Relaxed structures: MgHf2O5

Films of MgHf2O5 were cut with (001) or (010) faces. Each has the bulk's composition, and bare surfaces. Indices refer to the conventional cell of the ordered crystal (Cmcm). The in-plane lattice was held at the bulk's, and all atoms relaxed.

The (001) surface of MgHf2O5 (Cmcm), 10.4 Å film, relaxed in PBEsol (Quantum ESPRESSO):
16
Lattice="3.9501 0 0 -1.9751 5.1458 0 0 0 21.9796" pbc="T T F"
O 1.975 1.971 6.33
Hf 0 1.496 6.644
O 1.975 4.836 6.992
Mg 1.975 3.379 8.261
O 0 2.425 8.406
O 1.975 4.645 9.818
Hf 0 1.419 10.314
O 1.975 1.988 10.304
O 0 3.158 11.676
Hf 1.975 3.726 11.665
O 0 0.501 12.162
O 1.975 2.721 13.573
Mg 0 1.766 13.719
O 0 0.309 14.988
Hf 1.975 3.649 15.335
O 0 3.174 15.649

The (010) surface of MgHf2O5 (Cmcm), 10.3 Å film, relaxed in r2SCAN (VASP):
32
Lattice="10.3639 0 0 0 3.9388 0 0 0 22.2501" pbc="T T F"
O 6.082 0 6.347
O 9.464 0 6.347
Mg 7.773 0 7.228
Hf 0.524 0 7.544
Hf 4.658 0 7.544
O 2.591 0 7.958
O 0.669 1.969 8.05
O 4.513 1.969 8.05
O 7.773 1.969 8.717
Mg 2.591 1.969 9.105
O 5.803 0 9.229
O 9.743 0 9.229
Hf 5.959 1.969 9.751
Hf 9.587 1.969 9.751
O 1.191 1.969 10.595
O 3.991 1.969 10.595
O 6.373 1.969 11.655
O 9.173 1.969 11.655
Hf 0.777 1.969 12.499
Hf 4.405 1.969 12.499
O 0.621 0 13.021
O 4.561 0 13.021
Mg 7.773 1.969 13.145
O 2.591 1.969 13.534
O 5.851 1.969 14.2
O 9.695 1.969 14.2
O 7.773 0 14.292
Hf 5.706 0 14.706
Hf 9.84 0 14.706
Mg 2.591 0 15.022
O 0.9 0 15.903
O 4.282 0 15.903

The (010) surface of MgHf2O5 (Cmcm), 10.3 Å film, relaxed in PBEsol (Quantum ESPRESSO):
32
Lattice="10.3866 0 0 0 3.9501 0 0 0 22.2501" pbc="T T F"
O 6.098 0 6.325
O 9.482 0 6.325
Mg 7.79 0 7.22
Hf 0.521 0 7.534
Hf 4.672 0 7.534
O 2.597 0 7.916
O 0.666 1.975 8.044
O 4.527 1.975 8.044
O 7.79 1.975 8.715
Mg 2.597 1.975 9.096
O 5.819 0 9.22
O 9.761 0 9.22
Hf 5.971 1.975 9.746
Hf 9.609 1.975 9.746
O 1.192 1.975 10.591
O 4.001 1.975 10.591
O 6.385 1.975 11.659
O 9.195 1.975 11.659
Hf 0.777 1.975 12.504
Hf 4.416 1.975 12.504
O 0.626 0 13.03
O 4.568 0 13.03
Mg 7.79 1.975 13.154
O 2.597 1.975 13.536
O 5.86 1.975 14.206
O 9.72 1.975 14.206
O 7.79 0 14.334
Hf 5.715 0 14.716
Hf 9.865 0 14.716
Mg 2.597 0 15.03
O 0.905 0 15.925
O 4.289 0 15.925
